Computed properties of PdCoGe2 (Pmm2)

PdCoGe2 was built from PdNiGe2 (Pmm2; itself made from NiSi by substitution) by replacing Ni by Co.

How was it computed?
The geometry is from PBEsol (Quantum ESPRESSO, 45 Ry cutoff) under symmetry constraints. Values from the machine-learned potential MACE-MPA-0 follow a separate relaxation.

Computing times, on virtual CPUs of a shared server
Method | k-points | One run
PBEsol (Quantum ESPRESSO) | 12×12×8 | 2.9 min on 8 CPUs
MACE-MPA-0 | n/a | under 1 s on 1 CPU
One run is the wall time to compute the 4-atom cell from scratch, at fixed geometry with those k-points, plus any analysis of its bands, orbitals and charges, which differs between methods.

The density of states is a broadened average over interpolated bands, and can be 20% or more from the value at the Fermi level itself. The Fermi velocity is from interpolated bands, which at times puts it 10 to 20% too low. The spins were started parallel, and another order may lie lower.

What does the calculation predict?
Formation energy (eV/atom): PBEsol gives −0.245, MACE-MPA-0 gives −0.172
Spin moment per atom (μB): PBEsol gives 0.06
Volume per atom (Å³): PBEsol gives 13.84, MACE-MPA-0 gives 14.44
Bulk modulus (GPa): MACE-MPA-0 gives 124
Density of states at E_F (states/eV per atom): PBEsol gives 0.63
Mean Fermi velocity (10⁵ m/s): PBEsol gives 3.0

It has no band gap in PBEsol, and the states at the Fermi level are mainly Co d.

What is known of its stability?
At 0 K, MACE-MPA-0 finds it unstable, with imaginary vibration in a supercell of 32 atoms (down to 45i cm⁻¹).

Where are the atoms?
The crystal is orthorhombic (Pmm2). Its primitive cell in JSON:
{"lattice_angstrom": [[3.3699, 0.0, 0.0], [0.0, 3.2516, 0.0], [0.0, 0.0, 5.0504]], "species": ["Co", "Ge", "Ge", "Pd"], "fractional": [[0.0, 0.0, 0.6748], [0.0, 0.0, 0.154], [0.5, 0.5, 0.8285], [0.5, 0.5, 0.3427]]}